Relaxed structures: Sn3Si6C

In Sn3Si6C, every Sn atom was replaced by Ge or Pb. Each began in the structure of Sn3Si6C, and the atoms and the lattice relaxed within its symmetry.

Ge3Si6C (Imm2), relaxed in r2SCAN (VASP):
{"group": "Imm2", "cell": {"a": 3.723, "b": 3.769, "c": 26.607}, "sites": [["C", "2a", 0, 0, 0.8969], ["Ge", "2a", 0, 0, 0.0979], ["Ge", "2a", 0, 0, 0.3089], ["Ge", "2b", 0, 0.5, 0.9382], ["Si", "2a", 0, 0, 0.4927], ["Si", "2a", 0, 0, 0.7036], ["Si", "2b", 0, 0.5, 0.1514], ["Si", "2b", 0, 0.5, 0.3617], ["Si", "2b", 0, 0.5, 0.5436], ["Si", "2b", 0, 0.5, 0.7551]]}

Ge3Si6C (Imm2), relaxed in PBEsol (Quantum ESPRESSO):
{"group": "Imm2", "cell": {"a": 3.715, "b": 3.764, "c": 26.547}, "sites": [["C", "2b", 0, 0.5, 0.8968], ["Ge", "2a", 0, 0, 0.9373], ["Ge", "2b", 0, 0.5, 0.0978], ["Ge", "2b", 0, 0.5, 0.3095], ["Si", "2a", 0, 0, 0.1514], ["Si", "2a", 0, 0, 0.3625], ["Si", "2a", 0, 0, 0.5432], ["Si", "2a", 0, 0, 0.7554], ["Si", "2b", 0, 0.5, 0.4922], ["Si", "2b", 0, 0.5, 0.7038]]}

Pb3Si6C (Imm2), relaxed in PBEsol (Quantum ESPRESSO):
{"group": "Imm2", "cell": {"a": 3.857, "b": 3.974, "c": 29.581}, "sites": [["C", "2b", 0, 0.5, 0.8914], ["Pb", "2a", 0, 0, 0.9366], ["Pb", "2b", 0, 0.5, 0.101], ["Pb", "2b", 0, 0.5, 0.3072], ["Si", "2a", 0, 0, 0.1584], ["Si", "2a", 0, 0, 0.3663], ["Si", "2a", 0, 0, 0.5401], ["Si", "2a", 0, 0, 0.747], ["Si", "2b", 0, 0.5, 0.4985], ["Si", "2b", 0, 0.5, 0.7035]]}

Ge3Si6C (Imm2), held on the lattice of Sn3Si6C, relaxed in r2SCAN (VASP):
{"group": "Imm2", "cell": {"a": 3.907, "b": 3.929, "c": 28.346}, "sites": [["C", "2b", 0, 0.5, 0.8974], ["Ge", "2a", 0, 0, 0.9397], ["Ge", "2b", 0, 0.5, 0.0981], ["Ge", "2b", 0, 0.5, 0.3077], ["Si", "2a", 0, 0, 0.1516], ["Si", "2a", 0, 0, 0.3603], ["Si", "2a", 0, 0, 0.5443], ["Si", "2a", 0, 0, 0.7543], ["Si", "2b", 0, 0.5, 0.4936], ["Si", "2b", 0, 0.5, 0.703]]}

Ge3Si6C (Imm2), held on the lattice of Sn3Si6C, relaxed in PBEsol (Quantum ESPRESSO):
{"group": "Imm2", "cell": {"a": 3.887, "b": 3.912, "c": 28.272}, "sites": [["C", "2b", 0, 0.5, 0.8973], ["Ge", "2a", 0, 0, 0.9387], ["Ge", "2b", 0, 0.5, 0.098], ["Ge", "2b", 0, 0.5, 0.3082], ["Si", "2a", 0, 0, 0.1516], ["Si", "2a", 0, 0, 0.3612], ["Si", "2a", 0, 0, 0.5439], ["Si", "2a", 0, 0, 0.7547], ["Si", "2b", 0, 0.5, 0.4931], ["Si", "2b", 0, 0.5, 0.7033]]}
